Sr3Mg3CdLa (I4mm)

This crystal was derived from Ba3Mg4La (P4/mmm) by replacing Ba by Sr, then replacing 25% of the Mg by Cd in an ordered pattern.

We optimised the atoms and lattice with plane-wave r2SCAN in VASP, keeping the symmetry. For comparison we relaxed it with PBEsol (VASP) and the machine-learned potential PET-MAD-S 1.6.

Computing times, on virtual CPUs of a shared Intel Xeon server
Method | k-points | One run
r2SCAN (VASP) | 5×5×5 | 6.1 min on 12 CPUs
PBEsol (VASP) | 5×5×5 | 3.6 min on 8 CPUs
OFR2 (VASP) | 5×5×5 | 28 min on 4 CPUs
PET-MAD-S 1.6 | n/a | under 1 s on 1 CPU
One run is the wall time to compute the 16-atom cell from scratch, at fixed geometry with those k-points, plus any analysis of its bands, orbitals and charges, which differs between methods.

The density of states is a broadened average over interpolated bands, and can be 20% or more from the value at the Fermi level itself.

data_Sr3Mg3CdLa
_symmetry_space_group_name_H-M 'I4mm'
_symmetry_Int_Tables_number 107
_cell_length_a 5.796
_cell_length_b 5.796
_cell_length_c 32.841
_cell_angle_alpha 90
_cell_angle_beta 90
_cell_angle_gamma 90
loop_
_atom_site_label
_atom_site_fract_x
_atom_site_fract_y
_atom_site_fract_z
Cd1 0 0 0.0628
Mg1 0 0 0.5632
Mg2 0 0 0.4388
Mg3 0 0 0.9363
Mg4 0 0 0.1936
Mg5 0 0 0.693
Cd2 0 0 0.3053
Mg6 0 0 0.8068
Sr1 0 0.5 0.0019
Sr2 0 0.5 0.1263
Sr3 0 0.5 0.3711
La1 0 0.5 0.2509

Property | Method and value
Formation energy (eV/atom) | r2SCAN gives −0.131, PBEsol gives −0.120, PET-MAD-S 1.6 gives −0.133
Volume per atom (Å³) | r2SCAN gives 34.48, PBEsol gives 32.83, PET-MAD-S 1.6 gives 34.48
Bulk modulus (GPa) | PET-MAD-S 1.6 gives 24
Density of states within 0.4 eV of E_F (states/eV per atom) | r2SCAN gives 0.87, PBEsol gives 0.90

It has no band gap in r2SCAN.

At 0 K, PET-MAD-S 1.6 finds no imaginary vibration in a supercell of 64 atoms. Its r2SCAN energy of mixing from Sr3Mg4La and Sr3Cd4La in the P4/mmm structure is +4 meV/atom.